Crystal record: Au5Ag6Sn3 (P3m1)

This crystal was built from Au5Ag6In3 (P3m1; itself made from Ag by substitution) by replacing In by Sn.

We optimised the atoms and lattice with plane-wave PBEsol in VASP, keeping the symmetry. For comparison we relaxed it with the machine-learned potential SevenNet-0.

Computing times, on virtual CPUs of a shared server
Method | k-points | One run
PBEsol (VASP) | 12×12×1 | 2.9 min on 2 CPUs
SevenNet-0 | n/a | under 1 s on 1 CPU
One run is the wall time to compute the 14-atom cell from scratch, at fixed geometry with those k-points, plus any analysis of its bands, orbitals and charges, which differs between methods.

The density of states is a broadened average over interpolated bands, and can be 20% or more from the value at the Fermi level itself.

Formation energy (eV/atom): PBEsol gives 0.070, SevenNet-0 gives 0.041
Volume per atom (Å³): PBEsol gives 18.58, SevenNet-0 gives 19.97
Density of states within 0.4 eV of E_F (states/eV per atom): PBEsol gives 0.35

It has no band gap in PBEsol.

At 0 K, SevenNet-0 finds a vibration that is very soft or unstable. In PBEsol it is unstable against its elements.

The crystal is trigonal (P3m1). Its primitive cell in POSCAR format:
Au5Ag6Sn3
1.0
-1.5045 -2.6059 0
3.0091 0 0
0 0 33.1695
Ag Sn Au
6 3 5
Direct
0 0 0.0975
0.6667 0.3333 0.319
0.6667 0.3333 0.4706
0 0 0.5383
0.6667 0.3333 0.7581
0 0 0.8256
0 0 0.2404
0 0 0.3954
0.6667 0.3333 0.6149
0.6667 0.3333 0.03
0.6667 0.3333 0.1657
0 0 0.6895
0.6667 0.3333 0.8933
0 0 0.9617